Relaxed structures: Sn2Pt2SSe7

One point defect at a time was put into Sn2Pt2SSe7: Pt vacancy (next to 3 S and 3 Se); Se interstitial. The perfect cell has 36 atoms. Its lattice was held, and the atoms relaxed.

Sn2Pt2SSe7 (P3m1), relaxed in PBE+D3(BJ) (VASP):
{"group": "P3m1", "cell": {"a": 3.777, "c": 21.538}, "sites": [["Pt", "1a", 0, 0, 0.0189], ["Pt", "1a", 0, 0, 0.2309], ["S", "1c", "2/3", "1/3", 0.1787], ["Se", "1b", "1/3", "2/3", 0.0776], ["Se", "1b", "1/3", "2/3", 0.2896], ["Se", "1b", "1/3", "2/3", 0.5579], ["Se", "1b", "1/3", "2/3", 0.8409], ["Se", "1c", "2/3", "1/3", 0.4072], ["Se", "1c", "2/3", "1/3", 0.6903], ["Se", "1c", "2/3", "1/3", 0.9595], ["Sn", "1a", 0, 0, 0.483], ["Sn", "1a", 0, 0, 0.7654]]}

A neutral Pt vacancy (next to 3 S and 3 Se) in Sn2Pt2SSe7 (P3m1), 36-atom cell, relaxed in PBE+D3(BJ) (VASP):
{"group": "P31m", "cell": {"a": 6.541, "c": 21.538}, "sites": [["Pt", "1a", 0, 0, 0.9755], ["Pt", "2b", "1/3", "2/3", 0.7655], ["Pt", "2b", "1/3", "2/3", 0.9742], ["S", "3c", 0, 0.3732, 0.8216], ["Se", "3c", 0, 0.3341, 0.6029], ["Se", "3c", 0, 0.3343, 0.3085], ["Se", "3c", 0, 0.3347, 0.0334], ["Se", "3c", 0, 0.6658, 0.9148], ["Se", "3c", 0, 0.6661, 0.4508], ["Se", "3c", 0, 0.6677, 0.1575], ["Se", "3c", 0, 0.6807, 0.7099], ["Sn", "1a", 0, 0, 0.2337], ["Sn", "1a", 0, 0, 0.5268], ["Sn", "2b", "1/3", "2/3", 0.233], ["Sn", "2b", "1/3", "2/3", 0.5258]]}

A neutral Se interstitial in Sn2Pt2SSe7 (P3m1), 36-atom cell, relaxed in PBE+D3(BJ) (VASP):
{"group": "P31m", "cell": {"a": 6.541, "c": 21.538}, "sites": [["Pt", "1a", 0, 0, 0.7721], ["Pt", "1a", 0, 0, 0.978], ["Pt", "2b", "1/3", "2/3", 0.772], ["Pt", "2b", "1/3", "2/3", 0.9783], ["S", "3c", 0, 0.3332, 0.8237], ["Se", "1a", 0, 0, 0.3761], ["Se", "3c", 0, 0.3323, 0.6073], ["Se", "3c", 0, 0.3327, 0.0371], ["Se", "3c", 0, 0.3342, 0.3001], ["Se", "3c", 0, 0.6666, 0.9199], ["Se", "3c", 0, 0.6672, 0.7138], ["Se", "3c", 0, 0.6673, 0.1449], ["Se", "3c", 0, 0.6674, 0.4514], ["Sn", "1a", 0, 0, 0.219], ["Sn", "1a", 0, 0, 0.5328], ["Sn", "2b", "1/3", "2/3", 0.2203], ["Sn", "2b", "1/3", "2/3", 0.5312]]}
